Orthorhombic In4AsPSb2 from first principles

This crystal was modelled from In2AsSb (P-4m2; itself made from InSb by substitution) by making a 2 + 2 superlattice of As and P (110) planes ({100} on the underlying cubic axes).

VASP relaxed the cell in PBEsol, with PBE PAW potentials (P, As, In_d, Sb), a 450 eV cutoff, Gaussian smearing of 0.02 eV. A copy was also relaxed with the machine-learned potential PET-MAD-S 1.6.

Computing times, on virtual CPUs of a shared server
Method | k-points | One run
PBEsol (VASP) | 4×4×2 | 2.8 min on 6 CPUs
PET-MAD-S 1.6 | n/a | under 1 s on 1 CPU
One run is the wall time to compute the 16-atom cell from scratch, at fixed geometry with those k-points, plus any analysis of its bands, orbitals and charges, which differs between methods.

The formation energy's elemental references include orthorhombic P.

The crystal is orthorhombic (P2221). Its primitive cell in extended XYZ format, in Å:
16
Lattice="0 -6.2729 0 -6.2445 0 0 0 0 -12.4944" pbc="T T T"
P -3.122 -3.136 -12.46
P 0 -3.136 -9.405
As -3.122 -3.136 -6.279
As 0 -3.136 -3.092
In -4.683 -4.543 -10.933
In -4.683 -4.606 -4.685
In -1.603 -4.571 -1.503
In -1.52 -4.571 -7.868
In -1.561 -1.73 -10.933
In -1.561 -1.667 -4.685
In -4.642 -1.702 -1.503
In -4.725 -1.702 -7.868
Sb 0 0 -12.471
Sb 0 0 -6.274
Sb -3.122 0 -3.097
Sb -3.122 0 -9.394

At 0 K, PET-MAD-S 1.6 finds no imaginary vibration in a supercell of 64 atoms.

Property | Method and value
Formation energy (eV/atom) | PBEsol gives −0.101, PET-MAD-S 1.6 gives −0.269
Volume per atom (Å³) | PBEsol gives 30.59, PET-MAD-S 1.6 gives 30.80
Bulk modulus (GPa) | PET-MAD-S 1.6 gives 51

It has no band gap in PBEsol.